Relaxed structures: CaO

In CaO, one O atom in 16 was replaced by Si, As or Br. All runs used one cell of 32 atoms, in which the atoms and the lattice relaxed.

Si substituting for O in CaO (Fm-3m), 1 in 16, spin-polarized, relaxed in r2SCAN:
{"group": "Im-3m", "cell": {"a": 9.782}, "sites": [["Ca", "8c", 0.25, 0.25, 0.25], ["Ca", "12d", 0, 0.25, 0.5], ["Ca", "12e", 0, 0, 0.2719], ["O", "6b", 0, 0, 0.5], ["O", "24h", 0, 0.2551, 0.2551], ["Si", "2a", 0, 0, 0]]}

Si substituting for O in CaO (Fm-3m), 1 in 16, spin-polarized, relaxed in PBEsol:
{"group": "Im-3m", "cell": {"a": 9.719}, "sites": [["Ca", "8c", 0.25, 0.25, 0.25], ["Ca", "12d", 0, 0.25, 0.5], ["Ca", "12e", 0, 0, 0.2716], ["O", "6b", 0, 0, 0.5], ["O", "24h", 0, 0.2549, 0.2549], ["Si", "2a", 0, 0, 0]]}

Si substituting for O in CaO (Fm-3m), 1 in 16, spin-polarized, relaxed in r2SCAN+D3(BJ)-ATM:
{"group": "Im-3m", "cell": {"a": 9.747}, "sites": [["Ca", "8c", 0.25, 0.25, 0.25], ["Ca", "12d", 0, 0.25, 0.5], ["Ca", "12e", 0, 0, 0.2717], ["O", "6b", 0, 0, 0.5], ["O", "24h", 0, 0.2549, 0.2549], ["Si", "2a", 0, 0, 0]]}

As substituting for O in CaO (Fm-3m), 1 in 16, spin-polarized, relaxed in r2SCAN:
{"group": "Im-3m", "cell": {"a": 9.778}, "sites": [["As", "2a", 0, 0, 0], ["Ca", "8c", 0.25, 0.25, 0.25], ["Ca", "12d", 0, 0.25, 0.5], ["Ca", "12e", 0, 0, 0.2711], ["O", "6b", 0, 0, 0.5], ["O", "24h", 0, 0.255, 0.255]]}

As substituting for O in CaO (Fm-3m), 1 in 16, spin-polarized, relaxed in PBEsol:
{"group": "Im-3m", "cell": {"a": 9.716}, "sites": [["As", "2a", 0, 0, 0], ["Ca", "8c", 0.25, 0.25, 0.25], ["Ca", "12d", 0, 0.25, 0.5], ["Ca", "12e", 0, 0, 0.2709], ["O", "6b", 0, 0, 0.5], ["O", "24h", 0, 0.2549, 0.2549]]}

As substituting for O in CaO (Fm-3m), 1 in 16, spin-polarized, relaxed in r2SCAN+D3(BJ)-ATM:
{"group": "Im-3m", "cell": {"a": 9.743}, "sites": [["As", "2a", 0, 0, 0], ["Ca", "8c", 0.25, 0.25, 0.25], ["Ca", "12d", 0, 0.25, 0.5], ["Ca", "12e", 0, 0, 0.271], ["O", "6b", 0, 0, 0.5], ["O", "24h", 0, 0.2549, 0.2549]]}

Br substituting for O in CaO (Fm-3m), 1 in 16, spin-polarized, relaxed in r2SCAN:
{"group": "Im-3m", "cell": {"a": 9.743}, "sites": [["Br", "2a", 0, 0, 0], ["Ca", "8c", 0.25, 0.25, 0.25], ["Ca", "12d", 0, 0.25, 0.5], ["Ca", "12e", 0, 0, 0.2732], ["O", "6b", 0, 0, 0.5], ["O", "24h", 0, 0.2517, 0.2517]]}

Br substituting for O in CaO (Fm-3m), 1 in 16, spin-polarized, relaxed in PBEsol:
{"group": "Im-3m", "cell": {"a": 9.679}, "sites": [["Br", "2a", 0, 0, 0], ["Ca", "8c", 0.25, 0.25, 0.25], ["Ca", "12d", 0, 0.25, 0.5], ["Ca", "12e", 0, 0, 0.2729], ["O", "6b", 0, 0, 0.5], ["O", "24h", 0, 0.2515, 0.2515]]}

Br substituting for O in CaO (Fm-3m), 1 in 16, spin-polarized, relaxed in r2SCAN+D3(BJ)-ATM:
{"group": "Im-3m", "cell": {"a": 9.709}, "sites": [["Br", "2a", 0, 0, 0], ["Ca", "8c", 0.25, 0.25, 0.25], ["Ca", "12d", 0, 0.25, 0.5], ["Ca", "12e", 0, 0, 0.2731], ["O", "6b", 0, 0, 0.5], ["O", "24h", 0, 0.2516, 0.2516]]}
